Relaxed structures: CuO

One point defect at a time was put into CuO: Cu vacancy; H interstitial. The perfect cell has 32 atoms. Its lattice was held, and the atoms relaxed.

CuO (I4/m), relaxed in r2SCAN:
{"group": "I4/m", "cell": {"a": 6.824, "c": 3.872}, "sites": [["Cu", "8h", 0.0981, 0.7136, 0], ["O", "8h", 0.1432, 0.6743, 0.5]]}

CuO (I4/m), relaxed in PBEsol:
{"group": "I4/m", "cell": {"a": 6.846, "c": 3.841}, "sites": [["Cu", "8h", 0.0952, 0.2829, 0], ["O", "8h", 0.1469, 0.3267, 0.5]]}

CuO (I4/m), relaxed in r2SCAN+D3(BJ):
{"group": "I4/m", "cell": {"a": 6.746, "c": 3.871}, "sites": [["Cu", "8h", 0.0968, 0.7147, 0], ["O", "8h", 0.1401, 0.6774, 0.5]]}

A neutral Cu vacancy in CuO (I4/m), 32-atom cell, relaxed in r2SCAN:
31
Lattice="0 0 7.7435 6.824 0 -3.8717 0 6.824 -3.8717" pbc="T T T"
O 4.611 5.891 -5.807
Cu 6.137 2.002 -3.872
O 5.616 4.445 -3.872
O 2.617 5.166 -3.872
Cu 4.782 6.171 -3.872
O 1.006 4.562 -1.961
Cu 2.741 5.399 -1.969
Cu 4.036 1.468 -1.917
O 5.805 2.246 -1.943
Cu 1.455 2.672 -1.866
Cu 5.38 4.125 -1.936
O 4.611 5.891 -1.936
O 4.355 1.211 0
Cu 6.118 1.95 0
O 1.07 2.618 0
O 5.702 4.438 0
Cu 0.688 4.862 0
O 2.423 5.721 0
Cu 4.893 6.188 0
Cu 4.036 1.468 1.917
O 5.805 2.246 1.943
Cu 1.455 2.672 1.866
Cu 5.38 4.125 1.936
O 2.228 0.957 2.038
O 1.006 4.562 1.961
Cu 2.741 5.399 1.969
Cu 1.996 0.732 3.872
O 4.398 1.222 3.872
O 1.15 2.409 3.872
Cu 0.785 4.758 3.872
O 2.228 0.957 5.706

A neutral Cu vacancy in CuO (I4/m), 32-atom cell, relaxed in PBEsol:
31
Lattice="0 0 7.6826 6.8461 0 -3.8413 0 6.8461 -3.8413" pbc="T T T"
O 4.625 5.893 -5.765
Cu 6.158 2.009 -3.841
O 5.641 4.482 -3.841
O 2.621 5.156 -3.841
Cu 4.818 6.211 -3.841
Cu 4.025 1.49 -1.903
O 5.795 2.259 -1.924
Cu 1.476 2.691 -1.854
Cu 5.379 4.123 -1.918
O 1.035 4.571 -1.944
Cu 2.774 5.392 -1.947
O 4.625 5.893 -1.918
O 4.385 1.216 0
Cu 6.151 1.942 0
O 1.055 2.64 0
O 5.731 4.48 0
Cu 0.676 4.889 0
O 2.416 5.729 0
Cu 4.925 6.228 0
Cu 4.025 1.49 1.903
O 5.795 2.259 1.924
Cu 1.476 2.691 1.854
Cu 5.379 4.123 1.918
O 1.035 4.571 1.944
Cu 2.774 5.392 1.947
O 2.231 0.971 2.006
Cu 1.994 0.721 3.841
O 4.422 1.224 3.841
O 1.145 2.406 3.841
Cu 0.784 4.772 3.841
O 2.231 0.971 5.677

A neutral Cu vacancy in CuO (I4/m), 32-atom cell, relaxed in r2SCAN+D3(BJ):
31
Lattice="0 0 7.7424 6.7465 0 -3.8712 0 6.7465 -3.8712" pbc="T T T"
O 4.575 5.839 -5.807
Cu 6.086 1.964 -3.871
O 5.536 4.377 -3.871
O 2.597 5.12 -3.871
Cu 4.732 6.11 -3.871
O 0.976 4.527 -1.962
Cu 2.715 5.338 -1.971
Cu 3.983 1.457 -1.917
O 5.757 2.2 -1.942
Cu 1.444 2.648 -1.867
Cu 5.312 4.068 -1.937
O 4.575 5.839 -1.935
O 4.285 1.216 0
Cu 6.053 1.924 0
O 1.091 2.586 0
O 5.618 4.37 0
Cu 0.67 4.814 0
O 2.411 5.635 0
Cu 4.846 6.125 0
Cu 3.983 1.457 1.917
O 5.757 2.2 1.942
Cu 1.444 2.648 1.867
Cu 5.312 4.068 1.937
O 2.183 0.925 2.037
O 0.976 4.527 1.962
Cu 2.715 5.338 1.971
Cu 1.962 0.709 3.871
O 4.335 1.226 3.871
O 1.155 2.395 3.871
Cu 0.766 4.723 3.871
O 2.183 0.925 5.705

A neutral H interstitial in CuO (I4/m), 32-atom cell, relaxed in r2SCAN:
33
Lattice="0 0 7.7435 6.824 0 -3.8717 0 6.824 -3.8717" pbc="T T T"
O 4.452 6.041 -5.808
O 5.605 4.428 -3.916
O 2.385 5.722 -3.87
Cu 4.792 6.181 -3.891
Cu 6.166 1.957 -3.824
Cu 4.046 1.524 -1.936
O 5.795 2.299 -1.936
Cu 1.441 2.832 -1.936
Cu 5.291 4.107 -1.936
O 0.889 4.665 -1.936
Cu 2.688 5.427 -1.936
O 4.573 5.867 -1.936
Cu 1.953 0.775 0.012
O 4.368 1.249 0.014
Cu 6.166 1.957 -0.048
O 1.184 2.543 0.021
O 5.605 4.428 0.044
Cu 0.626 4.954 0.01
O 2.385 5.722 -0.002
Cu 4.792 6.181 0.019
H 6.47 0.614 1.936
O 2.218 1.09 1.936
Cu 4.133 1.396 1.936
O 6.157 1.536 1.936
Cu 1.439 2.847 1.936
Cu 5.526 4.317 1.936
O 0.897 4.697 1.936
Cu 2.649 5.472 1.936
Cu 1.953 0.775 3.86
O 4.368 1.249 3.857
O 1.184 2.543 3.851
Cu 0.626 4.954 3.862
O 2.185 1.065 5.808

A neutral H interstitial in CuO (I4/m), 32-atom cell, relaxed in PBEsol:
33
Lattice="0 0 7.6826 6.8461 0 -3.8413 0 6.8461 -3.8413" pbc="T T T"
O 4.449 6.052 -5.762
O 5.613 4.453 -3.891
Cu 4.828 6.212 -3.863
Cu 6.215 1.939 -3.795
O 2.359 5.757 -3.838
Cu 4.041 1.55 -1.921
O 5.796 2.299 -1.921
Cu 1.444 2.867 -1.921
Cu 5.286 4.094 -1.921
O 0.915 4.698 -1.921
Cu 2.715 5.427 -1.921
O 4.579 5.855 -1.921
Cu 1.945 0.775 0.018
O 4.417 1.246 0.014
Cu 6.215 1.939 -0.046
O 1.189 2.545 0.021
O 5.613 4.453 0.05
Cu 0.597 4.998 0.005
O 2.359 5.757 -0.003
Cu 4.828 6.212 0.022
H 6.485 0.542 1.921
O 2.264 1.15 1.921
Cu 4.17 1.413 1.921
O 6.193 1.486 1.921
Cu 1.462 2.894 1.921
Cu 5.503 4.283 1.921
O 0.9 4.725 1.921
Cu 2.656 5.491 1.921
Cu 1.945 0.775 3.824
O 4.417 1.246 3.828
O 1.189 2.545 3.821
Cu 0.597 4.998 3.837
O 2.196 1.102 5.762

A neutral H interstitial in CuO (I4/m), 32-atom cell, relaxed in r2SCAN+D3(BJ):
33
Lattice="0 0 7.7424 6.7465 0 -3.8712 0 6.7465 -3.8712" pbc="T T T"
O 4.424 5.985 -5.807
O 5.503 4.34 -3.919
O 2.36 5.647 -3.87
Cu 4.743 6.109 -3.891
Cu 6.121 1.929 -3.827
Cu 4.01 1.512 -1.936
O 5.767 2.248 -1.936
Cu 1.439 2.827 -1.936
Cu 5.219 4.04 -1.936
O 0.85 4.645 -1.936
Cu 2.652 5.366 -1.936
O 4.526 5.804 -1.936
Cu 1.933 0.771 0.012
O 4.319 1.248 0.016
Cu 6.121 1.929 -0.044
O 1.203 2.547 0.018
O 5.503 4.34 0.047
Cu 0.59 4.908 0.003
O 2.36 5.647 -0.002
Cu 4.743 6.109 0.02
H 6.418 0.572 1.936
O 2.184 1.077 1.936
Cu 4.094 1.411 1.936
O 6.118 1.498 1.936
Cu 1.439 2.842 1.936
Cu 5.381 4.183 1.936
O 0.854 4.679 1.936
Cu 2.622 5.41 1.936
Cu 1.933 0.771 3.86
O 4.319 1.248 3.855
O 1.203 2.547 3.853
Cu 0.59 4.908 3.868
O 2.159 1.054 5.807
